Relaxed structures: WMoS3Se

In WMoS3Se, every W atom was replaced by Nb or Re. Each began in the structure of WMoS3Se, and the atoms and the lattice relaxed within its symmetry.

WMoS3Se (P3m1), relaxed in LDA (VASP):
{"group": "P3m1", "cell": {"a": 3.157, "c": 12.293}, "sites": [["Mo", "1c", "2/3", "1/3", 0.7576], ["S", "1a", 0, 0, 0.882], ["S", "1c", "2/3", "1/3", 0.1206], ["S", "1c", "2/3", "1/3", 0.3739], ["Se", "1a", 0, 0, 0.6186], ["W", "1a", 0, 0, 0.2473]]}

NbMoS3Se (P3m1), relaxed in LDA (VASP):
{"group": "P3m1", "cell": {"a": 3.239, "c": 12.041}, "sites": [["Mo", "1c", "2/3", "1/3", 0.7572], ["Nb", "1a", 0, 0, 0.2479], ["S", "1a", 0, 0, 0.8812], ["S", "1c", "2/3", "1/3", 0.1167], ["S", "1c", "2/3", "1/3", 0.3793], ["Se", "1a", 0, 0, 0.6177]]}

ReMoS3Se (P3m1), spin-polarized, unstable to distortion according to a learned potential, relaxed in PBE+D3(BJ) (GPAW):
{"group": "P3m1", "cell": {"a": 3.204, "c": 11.999}, "sites": [["Mo", "1c", "2/3", "1/3", 0.7577], ["Re", "1a", 0, 0, 0.2472], ["S", "1a", 0, 0, 0.8855], ["S", "1c", "2/3", "1/3", 0.1212], ["S", "1c", "2/3", "1/3", 0.3737], ["Se", "1a", 0, 0, 0.6146]]}

ReMoS3Se (P3m1), spin-polarized, unstable to distortion according to a learned potential, relaxed in LDA (VASP):
{"group": "P3m1", "cell": {"a": 3.173, "c": 12.011}, "sites": [["Mo", "1c", "2/3", "1/3", 0.7578], ["Re", "1a", 0, 0, 0.247], ["S", "1a", 0, 0, 0.8848], ["S", "1c", "2/3", "1/3", 0.1207], ["S", "1c", "2/3", "1/3", 0.374], ["Se", "1a", 0, 0, 0.6156]]}
